Tetragonal TiFe2Co5 from first principles

The starting structure is a calculated one from the Alexandria database (agm006011624).

How was it computed?
Structure relaxed by r2SCAN in our DFT code. Relaxed separately: PBEsol (our DFT code) and the machine-learned potential PET-OMat-S.

Computing times, on virtual CPUs of a shared AMD EPYC server
Method | k-points | One run
r2SCAN (our DFT code) | 10×10×10 | 2.9 min on 1 CPU
r2SCAN (VASP) | 10×10×10 | not given
PBEsol (our DFT code) | 10×10×10 | 79 s on 1 CPU
r2SCAN (our DFT code, second run) | 10×10×10 | 93 s on 1 CPU
PET-OMat-S | n/a | under 1 s on 1 CPU
PBEsol+DMFT (w2dynamics) | 10×10×10 | not given
One run is the wall time to compute the 8-atom cell from scratch, at fixed geometry with those k-points, plus any analysis of its bands, orbitals and charges, which differs between methods. DMFT's k-points and times are for primitive cells, which can have fewer atoms, and one run covers its bands and all the iterations of its loop.

r2SCAN tends to overstate a metal's moments. The density of states is a broadened average over interpolated bands, and can be 20% or more from the value at the Fermi level itself. Bulk TiFe2Co5 was computed with parallel spins. At its relaxed geometry under PBEsol, one antiparallel start ends about 20 meV per magnetic atom higher, and no other order was tried. That test may not hold for r2SCAN, which finds much larger moments.

Where are the atoms?
{"space_group": "I4/mmm (No. 139)", "abc_angstrom": [3.993, 3.993, 11.773], "angles": [90, 90, 90], "sites": [["Ti", "2a", 0, 0, 0], ["Fe", "4e", 0, 0, 0.2525], ["Co", "2b", 0, 0, 0.5], ["Co", "8g", 0, 0.5, 0.1304]]}

What is known of its stability?
At 0 K, PBEsol finds no imaginary vibration at the zone centre, though PET-OMat-S finds it unstable, with imaginary vibration in a supercell of 64 atoms (down to 35i cm⁻¹).

What does the calculation predict?
Property | Method and value
Formation energy (eV/atom) | PBEsol gives −0.096, PET-OMat-S gives −0.108
Spin moment per atom (μB) | PBEsol gives 1.38
Volume per atom (Å³) | PBEsol gives 11.15, PET-OMat-S gives 11.69
Bulk modulus (GPa) | PBEsol gives 221, PET-OMat-S gives 164
Density of states at E_F (states/eV per atom) | PBEsol gives 0.87

The hybrid HSE06 in our DFT code has no result, as its electronic state failed the program's own checks. The hybrid HISS in our DFT code has no result, as its electronic state failed the program's own checks. Dynamical mean-field theory (PBEsol+DMFT in w2dynamics; U = 7.3 eV and J = 0.88 eV on Co d; U = 6.6 eV and J = 0.82 eV on Fe d; U = 3.7 eV and J = 0.57 eV on Ti d) describes the paramagnet at 600 K. Such results depend on U and J. The paramagnet is a bad metal, in which d electrons of Fe scatter too strongly to form quasiparticles, so it has no mass enhancement. It has unscreened d moments of up to 2.4 μB.